Cubic BaSrPbRuO6 from first principles

This crystal was derived from Ba2CaRuO6 (Fm-3m) by replacing 50% of the Ba by Sr in an ordered pattern, then replacing Ca by Pb.

We optimised the atoms and lattice with plane-wave r2SCAN in our DFT code, keeping the symmetry. For comparison we relaxed it with the hybrid HSE06 (our DFT code), PBEsol (VASP) and the machine-learned potential MACE-MPA-0.

Computing times, on virtual CPUs of a shared AMD EPYC server
Method | k-points | One run
r2SCAN (our DFT code) | 7×7×7 | 69 s on 1 CPU
r2SCAN (VASP) | 7×7×7 | not given
PBEsol (VASP) | 7×7×7 | not given
r2SCAN+rVV10 (our DFT code) | 7×7×7 | 51 s on 1 CPU
OFR2 (VASP) | 7×7×7 | not given
HSE12s (VASP) | 4×4×4 | not given
HSE06 (our DFT code) | 7×7×7 | 2.1 min on 12 CPUs
MACE-MPA-0 | n/a | under 1 s on 1 CPU
PBEsol+DMFT (w2dynamics) | 10×10×10 | not given
One run is the wall time to compute the 10-atom cell from scratch, at fixed geometry with those k-points, plus any analysis of its bands, orbitals and charges, which differs between methods. DMFT's k-points and times are for primitive cells, which can have fewer atoms, and one run covers its bands and all the iterations of its loop.

A machine-learned potential finds that this structure, once disturbed, distorts and gains at least 58 meV per atom. HSE06 tends to make a metal's bands too wide and its moments too large, so a GGA is often nearer to measurement. The density of states is a broadened average over interpolated bands, and can be 20% or more from the value at the Fermi level itself. Bulk BaSrPbRuO6 was computed with parallel spins. At its relaxed geometry under PBEsol, one antiparallel start ends about 25 meV per magnetic atom lower, so the moment, gap and stability given are not the ground state's.

The crystal is cubic (F-43m). Its primitive cell in extended XYZ format, in Å:
10
Lattice="0 4.1813 4.1813 4.1813 0 4.1813 4.1813 4.1813 0" pbc="T T T"
O 2.223 4.181 4.181
O 6.139 4.181 4.181
O 4.181 2.223 4.181
O 4.181 6.139 4.181
O 4.181 4.181 2.223
O 4.181 4.181 6.139
Pb 0 0 0
Ru 4.181 4.181 4.181
Sr 2.091 2.091 2.091
Ba 6.272 6.272 6.272

Property | r2SCAN | HSE06 | PBEsol | MACE-MPA-0
Formation energy (eV/atom) | −1.928 | −1.709 | −1.796 | −1.822
Spin moment per atom (μB) | 0.32 | 0.32 | 0.32 | n/a
Volume per atom (Å³) | 14.62 | 14.48 | 14.44 | 15.09
Density of states at E_F (states/eV per atom) | 0.11 | 0.09 | 0.22 | n/a
Highest phonon at Γ (cm⁻¹) | n/a | 676 | n/a | 486

It has no band gap in r2SCAN, and the states at the Fermi level are mainly O p, Pb s and Ru d. It has none in HSE06 either. Dynamical mean-field theory (PBEsol+DMFT in w2dynamics; U = 4.8 eV and J = 0.62 eV on Ru d; a static U of 8 eV on O p) describes the paramagnet at 600 K. Such results depend on U and J, and some true Mott insulators stay metals. The paramagnet is a metal whose carriers scatter strongly off the large moments of Ru, so no mass enhancement is given. It has unscreened d moments of up to 2.6 μB.

At 0 K, HSE06 finds it unstable in this magnetic order.